Relaxed structures: Al2B3N4P

Shear strain was applied to Al2B3N4P between [001] and [100]. The strain is the decrease of the right angle between them, in hundredths of a radian. Indices refer to the conventional cell of the ordered crystal (Imm2). Only the atoms relaxed in the strained cells.

Al2B3N4P (Imm2), +1.12% shear strain between [001] and [100], relaxed in PBE (VASP):
{"group": "Cm", "cell": {"a": 21.164, "b": 2.915, "c": 2.908, "beta": 97.26}, "sites": [["Al", "2a", 0.2981, 0.5, 0.7995], ["Al", "2a", 0.4088, 0, 0.4119], ["B", "2a", 0.0046, 0, 0.0034], ["B", "2a", 0.0863, 0.5, 0.5875], ["B", "2a", 0.2021, 0, 0.2003], ["N", "2a", 0.0452, 0, 0.5464], ["N", "2a", 0.2428, 0, 0.741], ["N", "2a", 0.3535, 0.5, 0.352], ["N", "2a", 0.4645, 0, 0.9651], ["P", "2a", 0.1441, 0.5, 0.1431]]}

Al2B3N4P (Imm2), +2.25% shear strain between [001] and [100], relaxed in PBE (VASP):
{"group": "Cm", "cell": {"a": 21.133, "b": 2.915, "c": 2.908, "beta": 96.62}, "sites": [["Al", "2a", 0.2981, 0.5, 0.8008], ["Al", "2a", 0.4088, 0, 0.4149], ["B", "2a", 0.0046, 0, 0.0022], ["B", "2a", 0.0863, 0.5, 0.5887], ["B", "2a", 0.2021, 0, 0.1984], ["N", "2a", 0.0452, 0, 0.5476], ["N", "2a", 0.2428, 0, 0.7392], ["N", "2a", 0.3535, 0.5, 0.3504], ["N", "2a", 0.4645, 0, 0.9657], ["P", "2a", 0.1441, 0.5, 0.142]]}

Al2B3N4P (Imm2), +3.38% shear strain between [001] and [100], relaxed in PBE (VASP):
{"group": "Cm", "cell": {"a": 21.102, "b": 2.915, "c": 2.909, "beta": 95.98}, "sites": [["Al", "2a", 0.2981, 0.5, 0.8022], ["Al", "2a", 0.4087, 0, 0.418], ["B", "2a", 0.0046, 0, 0.0009], ["B", "2a", 0.0863, 0.5, 0.5899], ["B", "2a", 0.2021, 0, 0.1965], ["N", "2a", 0.0452, 0, 0.5489], ["N", "2a", 0.2429, 0, 0.7374], ["N", "2a", 0.3535, 0.5, 0.3489], ["N", "2a", 0.4645, 0, 0.9663], ["P", "2a", 0.1441, 0.5, 0.141]]}
